Relaxed structures: Cs2LiBiI6

In Cs2LiBiI6, every I atom was replaced by Cl or Br. Each began in the structure of Cs2LiBiI6, and the atoms and the lattice relaxed within its symmetry.

Cs2LiBiBr6 (P4/mmm), held on the lattice of Cs2LiBiI6, relaxed in PBEsol (VASP):
{"group": "P4/mmm", "cell": {"a": 6.046, "c": 12.095}, "sites": [["Bi", "1b", 0, 0, 0.5], ["Br", "2e", 0, 0.5, 0.5], ["Br", "2f", 0, 0.5, 0], ["Br", "2g", 0, 0, 0.2688], ["Cs", "2h", 0.5, 0.5, 0.1819], ["Li", "1a", 0, 0, 0]]}
